Relaxed structures: Ta3NbC4

Biaxial strain was applied to Ta3NbC4 in the (001) plane. Positive strain is tensile. The atoms and the rest of the lattice relaxed, so that the only stress is the imposed one.

Ta3NbC4 (Pm-3m), +0.8% biaxial strain in the (001) plane, relaxed in PBE:
{"group": "P4/mmm", "cell": {"a": 4.514, "c": 4.456}, "sites": [["C", "1b", 0, 0, 0.5], ["C", "1d", 0.5, 0.5, 0.5], ["C", "2f", 0, 0.5, 0], ["Nb", "1a", 0, 0, 0], ["Ta", "1c", 0.5, 0.5, 0], ["Ta", "2e", 0, 0.5, 0.5]]}

Ta3NbC4 (Pm-3m), +1.6% biaxial strain in the (001) plane, relaxed in PBE:
{"group": "P4/mmm", "cell": {"a": 4.55, "c": 4.438}, "sites": [["C", "1b", 0, 0, 0.5], ["C", "1d", 0.5, 0.5, 0.5], ["C", "2f", 0, 0.5, 0], ["Nb", "1a", 0, 0, 0], ["Ta", "1c", 0.5, 0.5, 0], ["Ta", "2e", 0, 0.5, 0.5]]}

Ta3NbC4 (Pm-3m), +2.4% biaxial strain in the (001) plane, relaxed in PBE:
{"group": "P4/mmm", "cell": {"a": 4.586, "c": 4.426}, "sites": [["C", "1b", 0, 0, 0.5], ["C", "1d", 0.5, 0.5, 0.5], ["C", "2f", 0, 0.5, 0], ["Nb", "1a", 0, 0, 0], ["Ta", "1c", 0.5, 0.5, 0], ["Ta", "2e", 0, 0.5, 0.5]]}

Ta3NbC4 (Pm-3m), +2.4% biaxial strain in the (001) plane, other dimensions held, relaxed in PBE:
{"group": "P4/mmm", "cell": {"a": 4.586, "c": 4.479}, "sites": [["C", "1b", 0, 0, 0.5], ["C", "1d", 0.5, 0.5, 0.5], ["C", "2f", 0, 0.5, 0], ["Nb", "1a", 0, 0, 0], ["Ta", "1c", 0.5, 0.5, 0], ["Ta", "2e", 0, 0.5, 0.5]]}
